Crystal record: Lu4AsSb2Bi (P2/m)

This crystal was built from Sc4AsSb2Bi (P2/m) by replacing Sc by Lu.

Method
The geometry is from PBEsol (GPAW, 550 eV cutoff) under symmetry constraints. Values from the machine-learned potential MACE-MPA-0 follow a separate relaxation.

Computing times, on virtual CPUs of a shared Intel Xeon server
Method | k-points | One run
PBEsol (GPAW) | 6×9×6 | 5 min on 8 CPUs
r2SCAN (VASP) | 6×9×6 | not given
MS-B86bl (VASP) | 6×9×6 | not given
MACE-MPA-0 | n/a | under 1 s on 1 CPU
One run is the wall time to compute the 8-atom cell from scratch, at fixed geometry with those k-points, plus any analysis of its bands, orbitals and charges, which differs between methods.

The density of states is a broadened average over interpolated bands, and can be 20% or more from the value at the Fermi level itself.

Structure
Monoclinic, P2/m (No. 10), with a = 7.259 Å, b = 4.189 Å, c = 7.291 Å, β = 109.4°
Lu 2m (0.240, 0, 0.736), 2n (0.247, 1/2, 0.261)
As 1f (0, 1/2, 1/2)
Sb 1e (1/2, 1/2, 0), 1g (1/2, 0, 1/2)
Bi 1a (0, 0, 0)

Properties
Formation energy (eV/atom): PBEsol gives −1.035, MACE-MPA-0 gives −1.030
Volume per atom (Å³): PBEsol gives 26.15, MACE-MPA-0 gives 27.25
Bulk modulus (GPa): MACE-MPA-0 gives 65
Density of states at E_F (states/eV per atom): PBEsol gives 0.15

It has no band gap in PBEsol.

Stability
At 0 K, MACE-MPA-0 finds no imaginary vibration in a supercell of 16 atoms.